Relaxed structures: V2CrMn

Films of V2CrMn with (110) faces were cut to different thicknesses. Each has the bulk's composition, and bare surfaces. The in-plane lattice was held at the bulk's, and all atoms relaxed.

The (110) surface of V2CrMn (Fm-3m), 4.0 Å film, relaxed in r2SCAN:
8
Lattice="4.0652 0 0 0 5.749 0 0 0 15.0204" pbc="T T F"
V 0 1.396 6.567
Cr 2.033 2.875 6.553
V 0 4.353 6.567
Mn 2.033 0 6.701
Mn 0 2.875 8.319
Cr 0 0 8.467
V 2.033 1.479 8.453
V 2.033 4.27 8.453

The (110) surface of V2CrMn (Fm-3m), 4.0 Å film, relaxed in PBEsol:
8
Lattice="4.0407 0 0 0 5.7145 0 0 0 15.0204" pbc="T T F"
V 0 1.394 6.57
Cr 2.02 2.857 6.572
V 0 4.321 6.57
Mn 2.02 0 6.698
Mn 0 2.857 8.322
Cr 0 0 8.448
V 2.02 1.463 8.451
V 2.02 4.251 8.451

The (110) surface of V2CrMn (Fm-3m), 6.1 Å film, relaxed in r2SCAN:
12
Lattice="4.0652 0 0 0 5.749 0 0 0 17.0407" pbc="T T F"
V 0 1.422 6.523
Cr 2.033 2.875 6.525
V 0 4.327 6.523
Mn 2.033 0 6.615
Cr 0 0 8.52
V 2.033 1.45 8.52
Mn 0 2.875 8.52
V 2.033 4.299 8.52
Mn 2.033 0 10.426
V 0 1.422 10.518
Cr 2.033 2.875 10.516
V 0 4.327 10.518

The (110) surface of V2CrMn (Fm-3m), 6.1 Å film, relaxed in PBEsol:
12
Lattice="4.0407 0 0 0 5.7145 0 0 0 17.0407" pbc="T T F"
V 0 1.413 6.53
Cr 2.02 2.857 6.549
V 0 4.302 6.53
Mn 2.02 0 6.631
Cr 0 0 8.52
V 2.02 1.443 8.52
Mn 0 2.857 8.52
V 2.02 4.272 8.52
Mn 2.02 0 10.409
V 0 1.413 10.511
Cr 2.02 2.857 10.491
V 0 4.302 10.511

The (110) surface of V2CrMn (Fm-3m), 8.1 Å film, relaxed in r2SCAN:
16
Lattice="4.0652 0 0 0 5.749 0 0 0 19.0611" pbc="T T F"
V 0 1.428 6.532
Cr 2.033 2.875 6.516
V 0 4.321 6.532
Mn 2.033 0 6.609
Cr 0 0 8.521
V 2.033 1.441 8.507
Mn 0 2.875 8.49
V 2.033 4.308 8.507
Cr 2.033 2.875 10.541
Mn 2.033 0 10.571
V 0 1.434 10.554
V 0 4.315 10.554
Cr 0 0 12.546
V 2.033 1.447 12.529
Mn 0 2.875 12.452
V 2.033 4.302 12.529

The (110) surface of V2CrMn (Fm-3m), 8.1 Å film, relaxed in PBEsol:
16
Lattice="4.0407 0 0 0 5.7145 0 0 0 19.0611" pbc="T T F"
V 0 1.42 6.54
V 0 4.295 6.54
Mn 2.02 0 6.634
Cr 2.02 2.857 6.556
Cr 0 0 8.526
V 2.02 1.432 8.513
Mn 0 2.857 8.501
V 2.02 4.282 8.513
V 0 1.425 10.548
Cr 2.02 2.857 10.535
V 0 4.29 10.548
Mn 2.02 0 10.56
Mn 0 2.857 12.427
Cr 0 0 12.505
V 2.02 1.437 12.521
V 2.02 4.277 12.521
